Computed properties of Cd5ZnS4Se2 (Pmm2)

The starting structure is that of CdS (F-43m), with 1/3 of the S replaced by Se and 1/6 of the Cd replaced by Zn in one ordered arrangement.

r2SCAN: meta-GGA DFT (our DFT code), gave the structure
HSE06: hybrid DFT (our DFT code), at the r2SCAN geometry
PBEsol: plane-wave DFT (our DFT code), relaxed for itself
SevenNet-0: machine-learned potential, relaxed for itself

Computing times, on virtual CPUs of a shared AMD EPYC server
Method | k-points | One run
r2SCAN (our DFT code) | 6×2×4 | 2.1 min on 1 CPU
PBEsol (our DFT code) | 6×2×4 | 70 s on 1 CPU
SCAN (GPAW) | 6×2×4 | not given
HSE06 (our DFT code) | 3×1×2 | 70 s on 1 CPU
RS-DDH (VASP) | 3×1×2 | not given
SevenNet-0 | n/a | under 1 s on 1 CPU
One run is the wall time to compute the 12-atom cell from scratch, at fixed geometry with those k-points, plus any analysis of its bands, orbitals and charges, which differs between methods. One run of RS-DDH (VASP) leaves out the run for its permittivity.

The formation energy's elemental references include the S8 molecule.

Property | Method and value
Band gap (eV) | r2SCAN gives 1.37, HSE06 gives 1.91, PBEsol gives 0.83
Formation energy (eV/atom) | r2SCAN gives −0.814, PBEsol gives −0.631, SevenNet-0 gives −0.649
Volume per atom (Å³) | r2SCAN gives 25.43, PBEsol gives 24.79, SevenNet-0 gives 26.30
Mean static permittivity | r2SCAN gives 9.5
Bulk modulus (GPa) | PBEsol gives 60, SevenNet-0 gives 51
Harmonic-mean electron mass (m_e) | r2SCAN gives 0.136, PBEsol gives 0.096
Harmonic-mean hole mass (m_e) | r2SCAN gives 0.33, PBEsol gives 0.24
Mean electronic permittivity | r2SCAN gives 5.84
Shear modulus (GPa) | PBEsol gives 19, SevenNet-0 gives 14

In r2SCAN the gap is direct; the valence edge is mainly Se p and S p; the conduction edge is mainly Cd s and S s.

At 0 K, r2SCAN finds no imaginary vibration at the zone centre.

Orthorhombic, Pmm2 (No. 25), with a = 4.138 Å, b = 12.515 Å, c = 5.892 Å
S 2h (1/2, 0.1660, 0.258), 1a (0, 0, 0.758), 1d (1/2, 1/2, 0.213)
Zn 1b (0, 1/2, 0.005)
Se 2g (0, 0.3417, 0.760)
Cd 2g (0, 0.1652, 0.008), 2h (1/2, 0.3402, 0.482), 1c (1/2, 0, 0.508)

Zn has 2 S at 2.41 and 2 Se at 2.45 Å.